AgTi4 (R-3m)

This crystal was built from AgAl4 (R-3m) by replacing Al by Ti.

r2SCAN: meta-GGA DFT (our DFT code), gave the structure
HSE06: hybrid DFT (our DFT code), at the r2SCAN geometry
PBEsol: plane-wave DFT (our DFT code), relaxed for itself
RPA@r2SCAN: random-phase approximation (VASP), at the r2SCAN geometry

Computing times, on virtual CPUs of a shared AMD EPYC server
Method | k-points | One run
r2SCAN (our DFT code) | 13×13×13 | 95 s on 1 CPU
PBEsol (our DFT code) | 13×13×13 | 52 s on 1 CPU
r2SCAN+D3(BJ) (our DFT code) | 13×13×13 | 2.1 min on 1 CPU
HSE06 (our DFT code) | 11×11×11 | 36 s on 12 CPUs
HSEsol (our DFT code) | 11×11×11 | 36 s on 12 CPUs
RPA@r2SCAN (VASP) | n/a | not given
One run is the wall time to compute the 5-atom cell from scratch, at fixed geometry with those k-points, plus any analysis of its bands, orbitals and charges, which differs between methods. The RPA's time for a cell covers about twenty starts of its program, on the primitive cell and several k-meshes, which count as one run.

The RPA's numerical error is about 5 meV per atom in a crystal with a clear gap and 15 in one without, or at times three times that, so it doesn't resolve smaller differences. HSE06 tends to make a metal's bands too wide and its moments too large, so a GGA is often nearer to measurement. The density of states is a broadened average over interpolated bands, and can be 20% or more from the value at the Fermi level itself.

Trigonal, R-3m (No. 166, hexagonal axes), with a = 2.916 Å, c = 35.265 Å
Ti 6c (0, 0, 0.2018), 6c (0, 0, 0.4015)
Ag 3a (0, 0, 0)

Property | Method and value
Formation energy (eV/atom) | r2SCAN gives 0.072, PBEsol gives 0.045, RPA@r2SCAN gives 0.060
Volume per atom (Å³) | r2SCAN gives 17.31, PBEsol gives 16.68
Bulk modulus (GPa) | PBEsol gives 115
Density of states at E_F (states/eV per atom) | r2SCAN gives 1.23, HSE06 gives 0.76, PBEsol gives 1.33
Shear modulus (GPa) | PBEsol gives 30
Debye temperature from elasticity (K) | PBEsol gives 295
Highest phonon at Γ (cm⁻¹) | PBEsol gives 249

It has no band gap in r2SCAN, and the states at the Fermi level are mainly Ti d. It has none in HSE06 or HSEsol either.

At 0 K, PBEsol finds no imaginary vibration at the zone centre, though the machine-learned potential MACE-MPA-0 finds almost no stiffness against one strain. In r2SCAN it is unstable against its elements.